Crystal record: Rb2NbF2Br4 (C2/m)

The starting structure is a calculated one, made by putting other elements into a structure from the Materials Project or the Crystallography Open Database and relaxing it with the learned potential PET-OMat.

Method
VASP relaxed the cell in r2SCAN, with PBE PAW potentials (F, Br, Rb_sv, Nb_sv), a 520 eV cutoff, Gaussian smearing of 0.1 eV. A copy was also relaxed with PBEsol (GPAW) and the machine-learned potential PET-MAD-S 1.6.

Computing times, on virtual CPUs of a shared Intel Xeon server
Method | k-points | One run
r2SCAN (VASP) | 5×5×6 | not given
r2SCAN (GPAW) | 5×5×6 | 6.4 min on 8 CPUs
PBEsol (GPAW) | 5×5×6 | 88 s on 8 CPUs
v2-sregTM (VASP) | 5×5×6 | not given
PET-MAD-S 1.6 | n/a | under 1 s on 1 CPU
PBEsol+DMFT (w2dynamics) | 6×6×6 | not given
One run is the wall time to compute the 9-atom cell from scratch, at fixed geometry with those k-points, plus any analysis of its bands, orbitals and charges, which differs between methods. DMFT's k-points and times are for primitive cells, which can have fewer atoms, and one run covers its bands and all the iterations of its loop.

The formation energy's elemental references include the Br2 molecule. The density of states is a broadened average over interpolated bands, and can be 20% or more from the value at the Fermi level itself. A review of the runs doubts the band gap and density of states from r2SCAN (VASP), PBEsol (GPAW) and v2-sregTM (VASP), as a missing or small moment may come from starting with too little spin, or none. A review of the runs doubts the density of states, as the average over energy may be far from the value at the Fermi level itself, and can even change the other way.

Structure
The crystal is monoclinic (C2/m). Its primitive cell in extended XYZ format, in Å:
9
Lattice="4.7732 -5.2892 0.0821 4.7732 5.2892 0.0821 -4.6472 0 5.2574" pbc="T T T"
F -0.472 0 2.14
F 5.371 0 3.282
Br 2.45 -2.679 2.711
Br 2.45 2.679 2.711
Br -1.788 0 5.174
Br 6.687 0 0.247
Rb 4.773 -3.048 0.082
Rb 4.773 3.048 0.082
Nb -2.324 0 2.629

Properties
Property | r2SCAN | PBEsol | PET-MAD-S 1.6
Formation energy (eV/atom) | −2.193 | −1.994 | −2.182
Volume per atom (Å³) | 29.94 | 29.11 | 30.26
Bulk modulus (GPa) | n/a | n/a | 11
Density of states at E_F (states/eV per atom) | 0.51 | 0.48 | n/a

It has no band gap in r2SCAN, and the states at the Fermi level are mainly Nb d. The hybrid HSE06 in the program VASP has no result, as it failed a test of convergence. Dynamical mean-field theory (PBEsol+DMFT in w2dynamics; U = 3.1 eV and J = 0.48 eV on Nb d; a static U of 3 eV on Br p and 12 eV on F p) describes the paramagnet at 600 K. Such results depend on U and J, and a gap is typically 0.6 eV off. The paramagnet is an insulator, whose states are 75% Nb d just below the gap and 82% just above. It has a gap of about 0.4 eV and unscreened d moments of up to 0.9 μB.

Stability
At 0 K, PET-MAD-S 1.6 finds no imaginary vibration in a supercell of 72 atoms.